Relaxed structures: BaPbHf2O6

Shear strain was applied to BaPbHf2O6 between [100] and [001]. The strain is the decrease of the right angle between them, in hundredths of a radian. Only the atoms relaxed in the strained cells.

BaPbHf2O6 (P4/mmm), +1.8% shear strain between [100] and [001], relaxed in r2SCAN (VASP):
{"group": "P2/m", "cell": {"a": 4.142, "b": 4.142, "c": 8.279, "beta": 91.03}, "sites": [["Ba", "1h", 0.5, 0.5, 0.5], ["Hf", "2m", 0.0021, 0, 0.7526], ["O", "1a", 0, 0, 0], ["O", "1c", 0, 0, 0.5], ["O", "2m", 0.4983, 0, 0.2482], ["O", "2n", 0.0036, 0.5, 0.7519], ["Pb", "1e", 0.5, 0.5, 0]]}

BaPbHf2O6 (P4/mmm), +1.8% shear strain between [100] and [001], relaxed in PBEsol (VASP):
{"group": "P2/m", "cell": {"a": 4.128, "b": 4.127, "c": 8.251, "beta": 91.03}, "sites": [["Ba", "1h", 0.5, 0.5, 0.5], ["Hf", "2m", 0.0023, 0, 0.7522], ["O", "1a", 0, 0, 0], ["O", "1c", 0, 0, 0.5], ["O", "2m", 0.498, 0, 0.2494], ["O", "2n", 0.0039, 0.5, 0.7507], ["Pb", "1e", 0.5, 0.5, 0]]}

BaPbHf2O6 (P4/mmm), +3.6% shear strain between [100] and [001], relaxed in r2SCAN (VASP):
{"group": "P2/m", "cell": {"a": 4.143, "b": 4.142, "c": 8.28, "beta": 92.06}, "sites": [["Ba", "1h", 0.5, 0.5, 0.5], ["Hf", "2m", 0.004, 0, 0.7526], ["O", "1a", 0, 0, 0], ["O", "1c", 0, 0, 0.5], ["O", "2m", 0.4966, 0, 0.2484], ["O", "2n", 0.007, 0.5, 0.7519], ["Pb", "1e", 0.5, 0.5, 0]]}

BaPbHf2O6 (P4/mmm), +3.6% shear strain between [100] and [001], relaxed in PBEsol (VASP):
{"group": "P2/m", "cell": {"a": 4.128, "b": 4.127, "c": 8.252, "beta": 92.06}, "sites": [["Ba", "1h", 0.5, 0.5, 0.5], ["Hf", "2m", 0.0045, 0, 0.7522], ["O", "1a", 0, 0, 0], ["O", "1c", 0, 0, 0.5], ["O", "2m", 0.4961, 0, 0.2495], ["O", "2n", 0.0077, 0.5, 0.7507], ["Pb", "1e", 0.5, 0.5, 0]]}

BaPbHf2O6 (P4/mmm), +5.4% shear strain between [100] and [001], relaxed in r2SCAN (VASP):
{"group": "P2/m", "cell": {"a": 4.144, "b": 4.142, "c": 8.282, "beta": 93.09}, "sites": [["Ba", "1h", 0.5, 0.5, 0.5], ["Hf", "2m", 0.0059, 0, 0.7526], ["O", "1a", 0, 0, 0], ["O", "1c", 0, 0, 0.5], ["O", "2m", 0.4951, 0, 0.2486], ["O", "2n", 0.0101, 0.5, 0.7519], ["Pb", "1e", 0.5, 0.5, 0]]}

BaPbHf2O6 (P4/mmm), +5.4% shear strain between [100] and [001], relaxed in PBEsol (VASP):
{"group": "P2/m", "cell": {"a": 4.129, "b": 4.127, "c": 8.253, "beta": 93.09}, "sites": [["Ba", "1h", 0.5, 0.5, 0.5], ["Hf", "2m", 0.0067, 0, 0.7522], ["O", "1a", 0, 0, 0], ["O", "1c", 0, 0, 0.5], ["O", "2m", 0.4942, 0, 0.2498], ["O", "2n", 0.0114, 0.5, 0.7507], ["Pb", "1e", 0.5, 0.5, 0]]}
